Relaxed structures: SrFeO3

In SrFeO3, one Fe atom in 8 was replaced by Mn, Co or Ni. All runs used one cell of 40 atoms, in which the atoms and the lattice relaxed.

SrFeO3 (Pm-3m), spin-polarized, relaxed in r2SCAN:
{"group": "Pm-3m", "cell": {"a": 3.827}, "sites": [["Fe", "1b", 0.5, 0.5, 0.5], ["O", "3c", 0, 0.5, 0.5], ["Sr", "1a", 0, 0, 0]]}

SrFeO3 (Pm-3m), spin-polarized, relaxed in r2SCAN+rVV10:
{"group": "Pm-3m", "cell": {"a": 3.813}, "sites": [["Fe", "1b", 0.5, 0.5, 0.5], ["O", "3c", 0, 0.5, 0.5], ["Sr", "1a", 0, 0, 0]]}

Mn substituting for Fe in SrFeO3 (Pm-3m), 1 in 8, spin-polarized, relaxed in r2SCAN:
{"group": "Pm-3m", "cell": {"a": 7.653}, "sites": [["Fe", "1b", 0.5, 0.5, 0.5], ["Fe", "3c", 0, 0.5, 0.5], ["Fe", "3d", 0, 0, 0.5], ["Mn", "1a", 0, 0, 0], ["O", "6e", 0, 0, 0.2503], ["O", "6f", 0.2491, 0.5, 0.5], ["O", "12h", 0, 0.2525, 0.5], ["Sr", "8g", 0.2495, 0.2495, 0.2495]]}

Mn substituting for Fe in SrFeO3 (Pm-3m), 1 in 8, spin-polarized, relaxed in PBEsol:
{"group": "Pm-3m", "cell": {"a": 7.57}, "sites": [["Fe", "1b", 0.5, 0.5, 0.5], ["Fe", "3c", 0, 0.5, 0.5], ["Fe", "3d", 0, 0, 0.5], ["Mn", "1a", 0, 0, 0], ["O", "6e", 0, 0, 0.2512], ["O", "6f", 0.2501, 0.5, 0.5], ["O", "12h", 0, 0.2501, 0.5], ["Sr", "8g", 0.2497, 0.2497, 0.2497]]}

Mn substituting for Fe in SrFeO3 (Pm-3m), 1 in 8, spin-polarized, relaxed in r2SCAN+rVV10:
{"group": "Pm-3m", "cell": {"a": 7.629}, "sites": [["Fe", "1b", 0.5, 0.5, 0.5], ["Fe", "3c", 0, 0.5, 0.5], ["Fe", "3d", 0, 0, 0.5], ["Mn", "1a", 0, 0, 0], ["O", "6e", 0, 0, 0.2504], ["O", "6f", 0.2494, 0.5, 0.5], ["O", "12h", 0, 0.2525, 0.5], ["Sr", "8g", 0.2494, 0.2494, 0.2494]]}

Co substituting for Fe in SrFeO3 (Pm-3m), 1 in 8, spin-polarized, relaxed in r2SCAN (doubtful: the run may have ended in a false, metastable or unconverged electronic or spin state):
{"group": "Pm-3m", "cell": {"a": 7.629}, "sites": [["Co", "1a", 0, 0, 0], ["Fe", "1b", 0.5, 0.5, 0.5], ["Fe", "3c", 0, 0.5, 0.5], ["Fe", "3d", 0, 0, 0.5], ["O", "6e", 0, 0, 0.2523], ["O", "6f", 0.2491, 0.5, 0.5], ["O", "12h", 0, 0.251, 0.5], ["Sr", "8g", 0.2483, 0.2483, 0.2483]]}

Co substituting for Fe in SrFeO3 (Pm-3m), 1 in 8, spin-polarized, relaxed in PBEsol:
{"group": "Pm-3m", "cell": {"a": 7.565}, "sites": [["Co", "1a", 0, 0, 0], ["Fe", "1b", 0.5, 0.5, 0.5], ["Fe", "3c", 0, 0.5, 0.5], ["Fe", "3d", 0, 0, 0.5], ["O", "6e", 0, 0, 0.2528], ["O", "6f", 0.25, 0.5, 0.5], ["O", "12h", 0, 0.2506, 0.5], ["Sr", "8g", 0.2492, 0.2492, 0.2492]]}

Co substituting for Fe in SrFeO3 (Pm-3m), 1 in 8, spin-polarized, relaxed in r2SCAN+rVV10 (doubtful: the run may have ended in a false, metastable or unconverged electronic or spin state):
{"group": "Pm-3m", "cell": {"a": 7.604}, "sites": [["Co", "1a", 0, 0, 0], ["Fe", "1b", 0.5, 0.5, 0.5], ["Fe", "3c", 0, 0.5, 0.5], ["Fe", "3d", 0, 0, 0.5], ["O", "6e", 0, 0, 0.2522], ["O", "6f", 0.2494, 0.5, 0.5], ["O", "12h", 0, 0.2511, 0.5], ["Sr", "8g", 0.2484, 0.2484, 0.2484]]}

Co substituting for Fe in SrFeO3 (Pm-3m), 1 in 8, spin-polarized, relaxed in HSE06 (doubtful: the run may have ended in a false, metastable or unconverged electronic or spin state):
{"group": "Pm-3m", "cell": {"a": 7.638}, "sites": [["Co", "1a", 0, 0, 0], ["Fe", "1b", 0.5, 0.5, 0.5], ["Fe", "3c", 0, 0.5, 0.5], ["Fe", "3d", 0, 0, 0.5], ["O", "6e", 0, 0, 0.2541], ["O", "6f", 0.2429, 0.5, 0.5], ["O", "12h", 0, 0.2518, 0.5], ["Sr", "8g", 0.2472, 0.2472, 0.2472]]}

Ni substituting for Fe in SrFeO3 (Pm-3m), 1 in 8, spin-polarized, relaxed in r2SCAN:
{"group": "Pm-3m", "cell": {"a": 7.638}, "sites": [["Fe", "1b", 0.5, 0.5, 0.5], ["Fe", "3c", 0, 0.5, 0.5], ["Fe", "3d", 0, 0, 0.5], ["Ni", "1a", 0, 0, 0], ["O", "6e", 0, 0, 0.2597], ["O", "6f", 0.2504, 0.5, 0.5], ["O", "12h", 0, 0.2517, 0.5], ["Sr", "8g", 0.2481, 0.2481, 0.2481]]}

Ni substituting for Fe in SrFeO3 (Pm-3m), 1 in 8, spin-polarized, relaxed in PBEsol:
{"group": "Pm-3m", "cell": {"a": 7.571}, "sites": [["Fe", "1b", 0.5, 0.5, 0.5], ["Fe", "3c", 0, 0.5, 0.5], ["Fe", "3d", 0, 0, 0.5], ["Ni", "1a", 0, 0, 0], ["O", "6e", 0, 0, 0.2553], ["O", "6f", 0.2506, 0.5, 0.5], ["O", "12h", 0, 0.2513, 0.5], ["Sr", "8g", 0.249, 0.249, 0.249]]}

Ni substituting for Fe in SrFeO3 (Pm-3m), 1 in 8, spin-polarized, relaxed in r2SCAN+rVV10:
{"group": "Pm-3m", "cell": {"a": 7.612}, "sites": [["Fe", "1b", 0.5, 0.5, 0.5], ["Fe", "3c", 0, 0.5, 0.5], ["Fe", "3d", 0, 0, 0.5], ["Ni", "1a", 0, 0, 0], ["O", "6e", 0, 0, 0.2591], ["O", "6f", 0.2506, 0.5, 0.5], ["O", "12h", 0, 0.2518, 0.5], ["Sr", "8g", 0.2482, 0.2482, 0.2482]]}

Ni substituting for Fe in SrFeO3 (Pm-3m), 1 in 8, spin-polarized, relaxed in HSE06:
{"group": "Pm-3m", "cell": {"a": 7.655}, "sites": [["Fe", "1b", 0.5, 0.5, 0.5], ["Fe", "3c", 0, 0.5, 0.5], ["Fe", "3d", 0, 0, 0.5], ["Ni", "1a", 0, 0, 0], ["O", "6e", 0, 0, 0.2634], ["O", "6f", 0.2507, 0.5, 0.5], ["O", "12h", 0, 0.2522, 0.5], ["Sr", "8g", 0.2481, 0.2481, 0.2481]]}
